Relaxed structures: In8N5P3

In In8N5P3, one In atom in 16 (site 5 of 8) was replaced by Ga or Pb. All runs used one cell of 32 atoms, in which the atoms and the lattice relaxed.

In8N5P3 (Pm), relaxed in HSE06:
{"group": "Pm", "cell": {"a": 6.506, "b": 3.754, "c": 12.344, "beta": 90.06}, "sites": [["In", "1a", 0.3306, 0, 0.9984], ["In", "1a", 0.3308, 0, 0.5374], ["In", "1a", 0.6429, 0, 0.7773], ["In", "1a", 0.6668, 0, 0.2155], ["In", "1b", 0.171, 0.5, 0.2231], ["In", "1b", 0.1901, 0.5, 0.7705], ["In", "1b", 0.8313, 0.5, 0.4954], ["In", "1b", 0.8376, 0.5, 0.995], ["N", "1a", 0.3312, 0, 0.1719], ["N", "1a", 0.3331, 0, 0.714], ["N", "1a", 0.6637, 0, 0.9527], ["N", "1b", 0.172, 0.5, 0.9463], ["N", "1b", 0.8388, 0.5, 0.1708], ["P", "1a", 0.6439, 0, 0.4206], ["P", "1b", 0.1823, 0.5, 0.4331], ["P", "1b", 0.8338, 0.5, 0.6979]]}

Ga substituting for In (site 5 of 8) in In8N5P3 (Pm), 1 in 16, relaxed in r2SCAN:
32
Lattice="0 -7.4745 0 -6.4605 -3.7373 0.0011 0.0024 3.7373 -12.3745" pbc="T T T"
N -4.179 -5.606 -10.217
N -1.114 -3.859 -10.215
N -4.325 -1.869 -10.246
N -1.114 0.122 -10.215
Ga -2.156 -5.606 -9.717
In -2.171 -1.869 -9.702
In -5.347 -7.486 -9.604
In -5.347 -3.726 -9.604
P -2.308 -5.606 -7.323
P -2.299 -1.869 -7.174
P -5.268 -7.465 -7.019
P -5.268 -3.747 -7.019
In -1.102 -3.772 -6.277
In -1.102 0.035 -6.277
In -4.278 -5.606 -5.719
In -4.329 -1.869 -5.709
P -1.075 -3.755 -3.778
P -1.075 0.018 -3.778
N -4.297 -5.606 -3.535
N -4.316 -1.869 -3.539
In -5.24 -7.475 -2.826
In -5.24 -3.737 -2.826
In -2.292 -1.869 -2.79
In -2.291 -5.606 -2.713
N -5.359 -7.481 -0.646
N -5.359 -3.731 -0.646
N -2.169 -1.869 -0.634
N -2.161 -5.606 -0.543
In -4.296 -9.343 0
In -1.065 -7.504 -0.025
In -4.333 -5.606 -0.015
In -1.065 -3.708 -0.025

Ga substituting for In (site 5 of 8) in In8N5P3 (Pm), 1 in 16, relaxed in PBEsol:
32
Lattice="0 -7.43 0 -6.4183 -3.715 0.0009 0.0018 3.715 -12.3758" pbc="T T T"
N -4.154 -5.572 -10.222
N -1.105 -3.834 -10.211
N -4.295 -1.857 -10.25
N -1.105 0.119 -10.211
Ga -2.141 -5.572 -9.724
In -2.153 -1.857 -9.699
In -5.312 -7.438 -9.612
In -5.312 -3.707 -9.612
P -2.326 -5.572 -7.33
P -2.316 -1.857 -7.177
P -5.211 -7.418 -7.03
P -5.211 -3.727 -7.03
In -1.091 -3.75 -6.297
In -1.091 0.035 -6.297
In -4.26 -5.572 -5.684
In -4.32 -1.857 -5.677
P -1.065 -3.735 -3.805
P -1.065 0.02 -3.805
N -4.27 -5.572 -3.52
N -4.288 -1.857 -3.524
In -5.212 -7.43 -2.815
In -5.212 -3.715 -2.815
In -2.265 -1.857 -2.789
In -2.265 -5.572 -2.711
N -5.325 -7.437 -0.643
N -5.325 -3.708 -0.643
N -2.15 -1.857 -0.636
N -2.143 -5.572 -0.548
In -4.267 -9.287 -0.002
In -1.057 -7.457 -0.02
In -4.301 -5.572 -0.016
In -1.057 -3.688 -0.02

Ga substituting for In (site 5 of 8) in In8N5P3 (Pm), 1 in 16, relaxed in HSE06:
32
Lattice="0 -7.461 0 -6.4522 -3.7305 0.0023 0.0045 3.7305 -12.331" pbc="T T T"
N -4.18 -5.596 -10.182
N -1.103 -3.843 -10.182
N -4.315 -1.865 -10.209
N -1.103 0.113 -10.182
Ga -2.149 -5.596 -9.684
In -2.167 -1.865 -9.658
In -5.333 -7.474 -9.563
In -5.333 -3.718 -9.563
P -2.31 -5.596 -7.293
P -2.298 -1.865 -7.142
P -5.265 -7.453 -6.988
P -5.265 -3.739 -6.988
In -1.102 -3.766 -6.26
In -1.102 0.035 -6.26
In -4.278 -5.596 -5.702
In -4.325 -1.865 -5.69
P -1.072 -3.747 -3.762
P -1.072 0.017 -3.762
N -4.29 -5.596 -3.522
N -4.308 -1.865 -3.524
In -5.232 -7.461 -2.818
In -5.232 -3.73 -2.818
In -2.29 -1.865 -2.78
In -2.289 -5.596 -2.71
N -5.349 -7.466 -0.644
N -5.349 -3.725 -0.644
N -2.165 -1.865 -0.629
N -2.159 -5.596 -0.547
In -4.29 -9.326 0.001
In -1.062 -7.488 -0.026
In -4.325 -5.596 -0.013
In -1.062 -3.703 -0.026

Pb substituting for In (site 5 of 8) in In8N5P3 (Pm), 1 in 16, relaxed in r2SCAN:
32
Lattice="0 -7.5787 0 -6.5658 -3.7894 0.0084 0.0162 3.7894 -12.3784" pbc="T T T"
N -4.45 -5.684 -10.255
N -0.997 -3.709 -10.287
N -0.997 -0.08 -10.287
N -4.374 -1.895 -10.249
Pb -2.166 -5.684 -9.681
In -2.173 -1.895 -9.712
In -5.425 -7.581 -9.612
In -5.425 -3.787 -9.612
P -2.334 -1.895 -7.17
P -5.36 -7.583 -7.012
P -2.323 -5.684 -7.037
P -5.36 -3.785 -7.012
In -1.084 -3.757 -6.233
In -1.084 -0.032 -6.233
In -4.43 -5.684 -5.71
In -4.387 -1.895 -5.73
P -1.087 -3.785 -3.723
P -1.087 -0.004 -3.723
N -4.393 -5.684 -3.524
N -4.377 -1.895 -3.536
In -5.313 -7.582 -2.836
In -2.354 -5.684 -2.782
In -5.313 -3.786 -2.836
In -2.347 -1.895 -2.757
N -5.431 -7.579 -0.66
N -5.431 -3.79 -0.66
N -2.215 -5.684 -0.603
N -2.208 -1.895 -0.578
In -1.062 -7.566 -0.091
In -1.062 -3.802 -0.091
In -4.401 -9.473 -0.032
In -4.393 -5.684 -0.028

Pb substituting for In (site 5 of 8) in In8N5P3 (Pm), 1 in 16, relaxed in PBEsol:
32
Lattice="0 -7.5313 0 -6.5245 -3.7657 0.0107 0.0204 3.7657 -12.3822" pbc="T T T"
N -4.411 -5.649 -10.259
N -0.984 -3.684 -10.288
N -4.339 -1.883 -10.252
N -0.984 -0.082 -10.288
Pb -2.142 -5.649 -9.685
In -2.151 -1.883 -9.714
In -5.383 -7.532 -9.621
In -5.383 -3.765 -9.621
P -2.339 -1.883 -7.177
P -5.306 -7.536 -7.023
P -2.342 -5.648 -7.045
P -5.306 -3.761 -7.023
In -1.073 -3.74 -6.249
In -1.073 -0.026 -6.249
In -4.418 -5.649 -5.675
In -4.364 -1.883 -5.699
P -1.078 -3.762 -3.747
P -1.078 -0.004 -3.747
N -4.369 -5.649 -3.508
N -4.35 -1.883 -3.526
In -5.287 -7.536 -2.823
In -2.332 -5.648 -2.781
In -5.287 -3.761 -2.823
In -2.322 -1.883 -2.752
N -5.398 -7.531 -0.655
N -5.398 -3.766 -0.655
N -2.198 -5.649 -0.609
N -2.19 -1.883 -0.581
In -1.055 -7.517 -0.086
In -1.055 -3.78 -0.086
In -4.37 -9.414 -0.029
In -4.362 -5.649 -0.027

Pb substituting for In (site 5 of 8) in In8N5P3 (Pm), 1 in 16, relaxed in HSE06:
32
Lattice="0 -7.5609 0 -6.548 -3.7804 0.0063 0.0123 3.7804 -12.3444" pbc="T T T"
N -1.015 -3.725 -10.253
N -1.015 -0.056 -10.253
N -4.421 -5.671 -10.226
N -4.368 -1.89 -10.225
In -2.176 -1.89 -9.683
In -5.415 -7.566 -9.587
Pb -2.169 -5.671 -9.641
In -5.415 -3.776 -9.587
P -2.334 -1.89 -7.15
P -5.338 -7.564 -6.995
P -2.307 -5.671 -7.025
P -5.338 -3.778 -6.995
In -1.076 -3.742 -6.224
In -1.076 -0.038 -6.224
In -4.414 -5.671 -5.698
In -4.381 -1.89 -5.712
P -1.084 -3.778 -3.717
P -1.084 -0.003 -3.717
N -4.379 -5.671 -3.517
N -4.367 -1.89 -3.525
In -5.3 -7.563 -2.829
In -2.348 -5.671 -2.775
In -5.3 -3.778 -2.829
In -2.341 -1.89 -2.755
N -5.419 -7.561 -0.658
N -5.419 -3.78 -0.658
N -2.209 -5.671 -0.603
N -2.204 -1.89 -0.584
In -1.064 -7.551 -0.089
In -1.064 -3.79 -0.089
In -4.388 -9.451 -0.034
In -4.382 -5.671 -0.029
